Cubic MgLaZnIn from first principles

MgLaZnIn was built from CaLaZnIn (F-43m) by replacing Ca by Mg.

Method
We optimised the atoms and lattice with plane-wave r2SCAN in our DFT code, keeping the symmetry. For comparison we relaxed it with PBEsol (our DFT code), the machine-learned potential MACE-MPA-0 and AM05 (VASP).

Computing times, on virtual CPUs of a shared AMD EPYC server
Method | k-points | One run
r2SCAN (our DFT code) | 9×9×9 | 28 s on 1 CPU
PBEsol (our DFT code) | 9×9×9 | 16 s on 1 CPU
AM05 (VASP) | 9×9×9 | not given
r2SCAN+SOC (our DFT code) | 9×9×9 | 40 s on 1 CPU
MS-PBEl (VASP) | 9×9×9 | not given
HSE06 (VASP) | 8×8×8 | not given
MACE-MPA-0 | n/a | under 1 s on 1 CPU
One run is the wall time to compute the 4-atom cell from scratch, at fixed geometry with those k-points, plus any analysis of its bands, orbitals and charges, which differs between methods. HSE06 (VASP) takes its exact exchange from every second k-point along each axis.

Structure
The crystal is cubic (F-43m). Its primitive cell in JSON:
{"lattice_angstrom": [[0.0, 3.6603, 3.6603], [3.6603, 0.0, 3.6603], [3.6603, 3.6603, 0.0]], "species": ["Mg", "Zn", "In", "La"], "fractional": [[0.0, 0.0, 0.0], [0.75, 0.75, 0.75], [0.25, 0.25, 0.25], [0.5, 0.5, 0.5]]}

Properties
Property | Method and value
Formation energy (eV/atom) | r2SCAN gives −0.390, PBEsol gives −0.345, MACE-MPA-0 gives −0.357, AM05 gives −0.337
Volume per atom (Å³) | r2SCAN gives 24.52, PBEsol gives 23.69, MACE-MPA-0 gives 24.36, AM05 gives 23.76
Bulk modulus (GPa) | PBEsol gives 55, MACE-MPA-0 gives 46
Shear modulus (GPa) | PBEsol gives 22, MACE-MPA-0 gives 20
Debye temperature from elasticity (K) | PBEsol gives 221, MACE-MPA-0 gives 211
Highest TO phonon at Γ (cm⁻¹) | PBEsol gives 180, MACE-MPA-0 gives 174

It has no band gap in r2SCAN. It has none in HSE06 either.

Stability
At 0 K, PBEsol finds no imaginary vibration at the zone centre.